Ni5Cu2Sn (I4/mmm)

The starting structure is a calculated one from the Alexandria database (agm006011991).

How was it computed?
PBEsol: plane-wave DFT (our DFT code), gave the structure
HSE06: hybrid DFT (our DFT code), relaxed for itself
SevenNet-0: machine-learned potential, relaxed for itself

Computing times, on virtual CPUs of a shared AMD EPYC server
Method | k-points | One run
PBEsol (our DFT code) | 11×11×11 | 60 s on 1 CPU
v2-sregTM (VASP) | 11×11×11 | not given
r2SCAN (GPAW) | 11×11×11 | not given
HSE06 (our DFT code) | 9×9×9 | 39 s on 12 CPUs
SevenNet-0 | n/a | under 1 s on 1 CPU
One run is the wall time to compute the 8-atom cell from scratch, at fixed geometry with those k-points, plus any analysis of its bands, orbitals and charges, which differs between methods.

The properties listed below are for a state with no moment on Ni. HSE06 tends to make a metal's bands too wide and its moments too large, so a GGA is often nearer to measurement. The density of states is a broadened average over interpolated bands, and can be 20% or more from the value at the Fermi level itself.

Where are the atoms?
The crystal is tetragonal (I4/mmm). Its primitive cell in extended XYZ format, in Å:
8
Lattice="-3.6902 0 0 0 3.6902 0 1.8451 -1.8451 -6.8193" pbc="T T T"
Ni 0 0 0
Ni -1.845 0 -5.025
Ni 0 1.845 -1.794
Ni 0 1.845 -5.025
Ni -1.845 0 -1.794
Cu -1.845 1.845 -3.421
Cu 0 0 -3.398
Sn -1.845 1.845 0

What does the calculation predict?
Property | PBEsol | HSE06 | SevenNet-0
Formation energy (eV/atom) | −0.085 | −0.002 | −0.045
Volume per atom (Å³) | 11.61 | 11.82 | 12.20
Bulk modulus (GPa) | 195 | n/a | 176
Density of states at E_F (states/eV per atom) | 0.95 | 0.40 | n/a
Shear modulus (GPa) | 74 | n/a | 55
Debye temperature from elasticity (K) | 408 | n/a | 357
Highest phonon at Γ (cm⁻¹) | 282 | n/a | 255

It has no band gap in PBEsol, and the states at the Fermi level are mainly Ni d. It has none in HSE06 either.

What is known of its stability?
At 0 K, PBEsol finds no imaginary vibration at the zone centre.